Relaxed structures: NiCoIn

Hydrostatic pressure was applied to NiCoIn. The atoms and the lattice relaxed at each pressure.

NiCoIn (P63/mmc), at 4 GPa, spin-polarized, relaxed in PBE (VASP):
{"group": "P6_3/mmc", "cell": {"a": 4.306, "c": 5.127}, "sites": [["Co", "2c", "1/3", "2/3", 0.25], ["In", "2d", "1/3", "2/3", 0.75], ["Ni", "2a", 0, 0, 0]]}

NiCoIn (P63/mmc), at 8 GPa, spin-polarized, relaxed in PBE (VASP):
{"group": "P6_3/mmc", "cell": {"a": 4.271, "c": 5.082}, "sites": [["Co", "2c", "1/3", "2/3", 0.25], ["In", "2d", "1/3", "2/3", 0.75], ["Ni", "2a", 0, 0, 0]]}

NiCoIn (P63/mmc), at 12 GPa, spin-polarized, relaxed in PBE (VASP):
{"group": "P6_3/mmc", "cell": {"a": 4.24, "c": 5.039}, "sites": [["Co", "2c", "1/3", "2/3", 0.25], ["In", "2d", "1/3", "2/3", 0.75], ["Ni", "2a", 0, 0, 0]]}

NiCoIn (P63/mmc), at 16 GPa, spin-polarized, relaxed in PBE (VASP):
{"group": "P6_3/mmc", "cell": {"a": 4.212, "c": 4.999}, "sites": [["Co", "2c", "1/3", "2/3", 0.25], ["In", "2d", "1/3", "2/3", 0.75], ["Ni", "2a", 0, 0, 0]]}
